Crystal record: SrHg2InBi (C2/m)

The starting structure is that of SrHg2Sn2 (C2/m), with Sn replaced by equal parts of In and Bi in one ordered arrangement.

VASP relaxed the cell in r2SCAN, with PBE PAW potentials (Sr_sv, In_d, Hg, Bi_d), a 450 eV cutoff, Gaussian smearing of 0.1 eV. That geometry also served for the hybrid HSE06 (VASP). A copy was also relaxed with PBEsol (VASP) and the machine-learned potential MACE-MPA-0.

Computing times, on virtual CPUs of a shared AMD EPYC server
Method | k-points | One run
r2SCAN (VASP) | 7×7×4 | not given
r2SCAN (GPAW) | 7×7×4 | 15 min on 8 CPUs
PBEsol (VASP) | 7×7×4 | not given
LAK (VASP) | 7×7×4 | not given
HSE06 (VASP) | 6×6×4 | not given
HSEsol (VASP) | 6×6×4 | not given
MACE-MPA-0 | n/a | under 1 s on 1 CPU
One run is the wall time to compute the 10-atom cell from scratch, at fixed geometry with those k-points, plus any analysis of its bands, orbitals and charges, which differs between methods. HSE06 (VASP) takes its exact exchange from every second k-point along each axis. HSEsol (VASP) takes its exact exchange from every second k-point along each axis.

HSE06 tends to make a metal's bands too wide and its moments too large, so a GGA is often nearer to measurement. The density of states is a broadened average over interpolated bands, and can be 20% or more from the value at the Fermi level itself.

Property | Method and value
Formation energy (eV/atom) | r2SCAN gives −0.404, PBEsol gives −0.380, MACE-MPA-0 gives −0.348
Volume per atom (Å³) | r2SCAN gives 29.48, PBEsol gives 28.27, MACE-MPA-0 gives 30.49
Bulk modulus (GPa) | MACE-MPA-0 gives 32
Density of states at E_F (states/eV per atom) | r2SCAN gives 0.20, HSE06 gives 0.13, PBEsol gives 0.25

It has no band gap in r2SCAN. It has none in HSE06 or HSEsol either. With 10×10×5 k-points in place of 7×7×4, r2SCAN gives a density of states at E_F of 0.24 states/eV per atom.

At 0 K, MACE-MPA-0 finds no imaginary vibration in a supercell of 40 atoms.

Monoclinic, C2/m (No. 12), with a = 12.801 Å, b = 5.159 Å, c = 10.204 Å, β = 118.9°
Sr 4i (0.1645, 0, 0.7213)
In 4i (0.5703, 0, 0.4222)
Hg 4i (0.1534, 0, 0.3888), 4i (0.4075, 0, 0.1076)
Bi 4i (0.1353, 0, 0.0780)